Relaxed structures: AcCd2BiO6

Biaxial strain was applied to AcCd2BiO6 in the (0001) plane. Positive strain is tensile. The atoms and the rest of the lattice relaxed, so that the only stress is the imposed one.

AcCd2BiO6 (R3), relaxed in PBEsol (VASP):
{"group": "R3", "cell": {"a": 5.837, "c": 15.438}, "sites": [["Ac", "3a", 0, 0, 0.5141], ["Bi", "3a", 0, 0, 0.0003], ["Cd", "3a", 0, 0, 0.2952], ["Cd", "3a", 0, 0, 0.787], ["O", "9b", 0.0008, 0.3618, 0.7337], ["O", "9b", 0.0203, 0.7348, 0.909]]}

AcCd2BiO6 (R3), relaxed in r2SCAN (VASP):
{"group": "R3", "cell": {"a": 5.861, "c": 15.473}, "sites": [["Ac", "3a", 0, 0, 0.4846], ["Bi", "3a", 0, 0, 0.9998], ["Cd", "3a", 0, 0, 0.2128], ["Cd", "3a", 0, 0, 0.7043], ["O", "9b", 0.0294, 0.3364, 0.6004], ["O", "9b", 0.0703, 0.6884, 0.7575]]}

AcCd2BiO6 (R3), -1.2% biaxial strain in the (0001) plane, relaxed in HSE06 (VASP):
{"group": "R3", "cell": {"a": 5.766, "c": 15.72}, "sites": [["Ac", "3a", 0, 0, 0.5127], ["Bi", "3a", 0, 0, 0.999], ["Cd", "3a", 0, 0, 0.2971], ["Cd", "3a", 0, 0, 0.7872], ["O", "9b", 0.0063, 0.3659, 0.7326], ["O", "9b", 0.0181, 0.7341, 0.9103]]}

AcCd2BiO6 (R3), -1.2% biaxial strain in the (0001) plane, relaxed in PBEsol (VASP):
{"group": "R3", "cell": {"a": 5.767, "c": 15.673}, "sites": [["Ac", "3a", 0, 0, 0.4871], ["Bi", "3a", 0, 0, 0.0005], ["Cd", "3a", 0, 0, 0.212], ["Cd", "3a", 0, 0, 0.7025], ["O", "9b", 0.0284, 0.3341, 0.6001], ["O", "9b", 0.0677, 0.6878, 0.7577]]}

AcCd2BiO6 (R3), -1.2% biaxial strain in the (0001) plane, relaxed in r2SCAN (VASP):
{"group": "R3", "cell": {"a": 5.791, "c": 15.702}, "sites": [["Ac", "3a", 0, 0, 0.5143], ["Bi", "3a", 0, 0, 0.9993], ["Cd", "3a", 0, 0, 0.2981], ["Cd", "3a", 0, 0, 0.788], ["O", "9b", 0.003, 0.3625, 0.7325], ["O", "9b", 0.0227, 0.7366, 0.9091]]}

AcCd2BiO6 (R3), -2.4% biaxial strain in the (0001) plane, relaxed in HSE06 (VASP):
{"group": "R3", "cell": {"a": 5.696, "c": 15.947}, "sites": [["Ac", "3a", 0, 0, 0.4883], ["Bi", "3a", 0, 0, 0.0018], ["Cd", "3a", 0, 0, 0.2121], ["Cd", "3a", 0, 0, 0.7006], ["O", "9b", 0.0321, 0.3394, 0.6011], ["O", "9b", 0.0667, 0.6855, 0.7563]]}

AcCd2BiO6 (R3), -2.4% biaxial strain in the (0001) plane, relaxed in PBEsol (VASP):
{"group": "R3", "cell": {"a": 5.697, "c": 15.914}, "sites": [["Ac", "3a", 0, 0, 0.4882], ["Bi", "3a", 0, 0, 0.0015], ["Cd", "3a", 0, 0, 0.2112], ["Cd", "3a", 0, 0, 0.7002], ["O", "9b", 0.0283, 0.3342, 0.6004], ["O", "9b", 0.067, 0.6885, 0.7577]]}

AcCd2BiO6 (R3), -2.4% biaxial strain in the (0001) plane, relaxed in r2SCAN (VASP):
{"group": "R3", "cell": {"a": 5.72, "c": 15.938}, "sites": [["Ac", "3a", 0, 0, 0.5132], ["Bi", "3a", 0, 0, 0.9985], ["Cd", "3a", 0, 0, 0.3004], ["Cd", "3a", 0, 0, 0.7889], ["O", "9b", 0.0031, 0.3623, 0.7322], ["O", "9b", 0.0238, 0.7361, 0.9091]]}

AcCd2BiO6 (R3), -3.6% biaxial strain in the (0001) plane, relaxed in HSE06 (VASP):
{"group": "R3", "cell": {"a": 5.626, "c": 16.166}, "sites": [["Ac", "3a", 0, 0, 0.4893], ["Bi", "3a", 0, 0, 0.0026], ["Cd", "3a", 0, 0, 0.2113], ["Cd", "3a", 0, 0, 0.6985], ["O", "9b", 0.0316, 0.3394, 0.6015], ["O", "9b", 0.066, 0.6862, 0.7564]]}

AcCd2BiO6 (R3), -3.6% biaxial strain in the (0001) plane, relaxed in PBEsol (VASP):
{"group": "R3", "cell": {"a": 5.627, "c": 16.157}, "sites": [["Ac", "3a", 0, 0, 0.5106], ["Bi", "3a", 0, 0, 0.9976], ["Cd", "3a", 0, 0, 0.302], ["Cd", "3a", 0, 0, 0.7898], ["O", "9b", 0.0013, 0.3615, 0.7326], ["O", "9b", 0.0226, 0.7328, 0.9089]]}

AcCd2BiO6 (R3), -3.6% biaxial strain in the (0001) plane, relaxed in r2SCAN (VASP):
{"group": "R3", "cell": {"a": 5.65, "c": 16.177}, "sites": [["Ac", "3a", 0, 0, 0.512], ["Bi", "3a", 0, 0, 0.9976], ["Cd", "3a", 0, 0, 0.3025], ["Cd", "3a", 0, 0, 0.7899], ["O", "9b", 0.0034, 0.362, 0.7319], ["O", "9b", 0.0247, 0.7354, 0.909]]}

AcCd2BiO6 (R3), -3.6% biaxial strain in the (0001) plane, other dimensions held, relaxed in HSE06 (VASP):
{"group": "R3", "cell": {"a": 5.626, "c": 15.508}, "sites": [["Ac", "3a", 0, 0, 0.4854], ["Bi", "3a", 0, 0, 0.001], ["Cd", "3a", 0, 0, 0.212], ["Cd", "3a", 0, 0, 0.7001], ["O", "9b", 0.0305, 0.3372, 0.6007], ["O", "9b", 0.0723, 0.693, 0.7582]]}

AcCd2BiO6 (R3), -3.6% biaxial strain in the (0001) plane, other dimensions held, relaxed in PBEsol (VASP):
{"group": "R3", "cell": {"a": 5.627, "c": 15.438}, "sites": [["Ac", "3a", 0, 0, 0.5159], ["Bi", "3a", 0, 0, 0.9993], ["Cd", "3a", 0, 0, 0.3006], ["Cd", "3a", 0, 0, 0.7879], ["O", "9b", 0.0286, 0.3345, 0.0668], ["O", "9b", 0.0314, 0.7409, 0.9068]]}

AcCd2BiO6 (R3), -3.6% biaxial strain in the (0001) plane, other dimensions held, relaxed in r2SCAN (VASP):
{"group": "R3", "cell": {"a": 5.65, "c": 15.473}, "sites": [["Ac", "3a", 0, 0, 0.5169], ["Bi", "3a", 0, 0, 0.9992], ["Cd", "3a", 0, 0, 0.301], ["Cd", "3a", 0, 0, 0.7881], ["O", "9b", 0.001, 0.3613, 0.7328], ["O", "9b", 0.0325, 0.7426, 0.907]]}
